Relaxed structures: TaGeSi

In TaGeSi, one Ta atom in 9 was replaced by V or Sn. All runs used one cell of 27 atoms, in which the atoms and the lattice relaxed.

TaGeSi (P3212), relaxed in PBE (GPAW):
{"group": "P3_212", "cell": {"a": 4.907, "c": 6.711}, "sites": [["Ge", "3b", 0.5044, 0.0087, "5/6"], ["Si", "3b", 0.3438, 0.1719, 0.5], ["Ta", "3b", 0.164, 0.328, "5/6"]]}

V substituting for Ta in TaGeSi (P3212), 1 in 9, relaxed in PBE (GPAW):
27
Lattice="4.8927 0.0059 6.6933 -2.4377 4.2222 6.6907 -2.4514 -4.2342 6.6933" pbc="T T T"
Si 2.413 -0.02 5.535
Ge 0.025 1.427 5.536
Ta -0.008 -1.446 5.594
Ge 1.259 -0.725 7.809
Ta -1.232 0.716 7.815
Ta 3.638 0.72 7.792
Si 1.178 2.136 7.804
Ge -1.188 3.528 7.847
Si -1.261 -2.136 7.851
V -1.204 -3.515 10.04
Si -3.616 -2.113 10.029
Si 1.244 -2.102 10.04
Ge -1.254 -0.761 10.04
Ge 3.658 -0.708 10.04
Ta -3.644 0.705 10.037
Ta 1.245 0.717 10.04
Si -1.182 2.151 10.048
Ge 1.17 3.521 10.036
Ge 2.445 -2.777 12.27
Ta 0 -1.426 12.281
Si -2.449 -0.062 12.272
Si 2.458 -0.046 12.271
Ge 0.009 1.447 12.268
Ta 2.46 2.802 12.261
Ge 1.263 -0.724 14.502
Ta -1.23 0.705 14.489
Si 1.194 2.143 14.499

Sn substituting for Ta in TaGeSi (P3212), 1 in 9, relaxed in PBE (GPAW):
27
Lattice="4.9505 0.0434 6.8257 -2.4585 4.2583 6.8406 -2.5128 -4.2655 6.8257" pbc="T T T"
Sn 1.122 0.656 3.415
Ta 0.002 -1.355 5.663
Si 2.504 0.055 5.814
Ge -0.012 1.487 5.805
Si -1.22 -2.112 7.843
Ge -1.183 3.516 7.866
Ge 1.259 -0.697 7.973
Ta -1.275 0.705 7.997
Ta 3.771 0.735 7.994
Si 1.264 2.179 7.993
Si 1.316 -2.047 10.241
Ge 3.528 -0.77 10.241
Ta -3.702 0.684 10.247
Ta 1.226 0.766 10.25
Ge -1.255 -0.678 10.287
Si -1.237 1.998 10.293
Ge 2.456 -2.771 12.509
Si -2.459 0.01 12.504
Si 2.48 0.016 12.519
Ge 0.009 1.499 12.545
Ta 2.458 2.857 12.499
Ta 0.003 -1.432 12.555
Ge 1.275 -0.693 14.778
Ta -1.266 0.767 14.768
Si 1.226 2.188 14.804
Si 1.084 -2.022 17.03
Ge -1.243 -0.7 17.036
